Relaxed structures: TiNbCo4

One point defect at a time was put into TiNbCo4: Nb vacancy; N interstitial. The perfect cell has 36 atoms. Its lattice was held, and the atoms relaxed.

TiNbCo4 (C2/m), relaxed in PBEsol:
{"group": "C2/m", "cell": {"a": 8.087, "b": 4.669, "c": 8.084, "beta": 109.48}, "sites": [["Co", "2a", 0, 0, 0], ["Co", "2d", 0, 0.5, 0.5], ["Co", "4i", 0.2487, 0.5, 0.7497], ["Co", "8j", 0.0005, 0.2518, 0.7497], ["Nb", "4i", 0.1915, 0.5, 0.0746], ["Ti", "4i", 0.183, 0, 0.5491]]}

A neutral Nb vacancy in TiNbCo4 (C2/m), 36-atom cell, relaxed in PBEsol:
35
Lattice="2.3345 1.3478 7.6208 -7.0035 -4.0435 0 7.0035 -4.0435 0" pbc="T T T"
Co 0.032 -7.96 0.003
Co -2.36 -4.058 0.017
Co 2.46 -4.079 0.003
Nb -4.661 -2.696 0.41
Nb 4.673 -2.688 0.41
Co -3.517 -4.726 1.903
Co -1.208 -4.738 1.941
Co 1.195 -4.74 1.878
Co 5.831 -4.682 1.878
Co -2.373 -2.72 1.941
Co 2.357 -2.725 1.925
Co 1.153 -0.639 1.925
Co -0.013 -6.734 1.967
Co 3.5 -4.731 1.967
Ti 0.025 -2.681 3.05
Ti -4.667 -2.731 3.344
Ti 4.64 -2.676 3.344
Co 0.043 -5.343 3.809
Co -2.271 -1.335 3.809
Co 2.35 -1.339 3.804
Ti 2.296 -4.08 4.311
Ti 6.953 -4.059 4.311
Ti -2.251 -3.995 4.318
Co 3.466 -6.045 5.649
Co 5.836 -2.063 5.649
Co 1.131 -2.043 5.62
Co 1.161 -6.049 5.721
Co -0.054 -4.052 5.741
Co 4.679 -4.057 5.721
Co -1.202 -2.064 5.741
Co 3.485 -2.027 5.697
Co 2.322 -0.011 5.697
Nb 2.338 -3.762 7.223
Nb 0.246 -0.138 7.223
Nb 4.427 -0.14 7.225

A neutral N interstitial in TiNbCo4 (C2/m), 36-atom cell, relaxed in PBEsol:
37
Lattice="2.3345 1.3478 7.6208 -7.0035 -4.0435 0 7.0035 -4.0435 0" pbc="T T T"
Nb 2.369 -6.691 0.542
Nb 0.092 -2.734 0.511
Nb 4.741 -2.631 0.512
Co -1.152 -4.757 1.779
Co 1.145 -4.718 1.762
Co 3.525 -4.749 1.772
Co 1.176 -0.715 1.784
Co -3.492 -4.695 1.877
Co 5.849 -4.663 1.865
Co 0.075 -6.734 1.959
Co -2.277 -2.698 1.99
Co 2.405 -2.676 1.963
Ti -0.146 -2.513 3.341
Ti 4.548 -2.78 3.41
Ti -4.603 -2.703 3.374
Co -0.086 -5.301 3.74
Co 4.64 -5.225 3.791
Co 2.271 -1.185 3.77
Ti 1.989 -3.999 3.968
Ti -2.282 -4.083 4.177
Ti 7.067 -3.919 4.212
N 3.585 -4.014 4.96
Co 1.168 -6.168 5.568
Co -1.131 -2.161 5.561
Co 3.522 -2.1 5.582
Co 3.538 -5.936 5.689
Co 0.17 -4.042 5.749
Co 1.176 -1.889 5.684
Co 5.882 -1.882 5.701
Co 2.548 0.018 5.737
Co 5.084 -4.054 5.909
Nb 2.396 -4.022 6.888
Nb -2.305 -3.991 7.034
Nb 0.183 -0.013 7.13
Co 2.334 -6.597 7.575
Co -0.028 -2.566 7.584
Co 4.719 -2.5 7.597
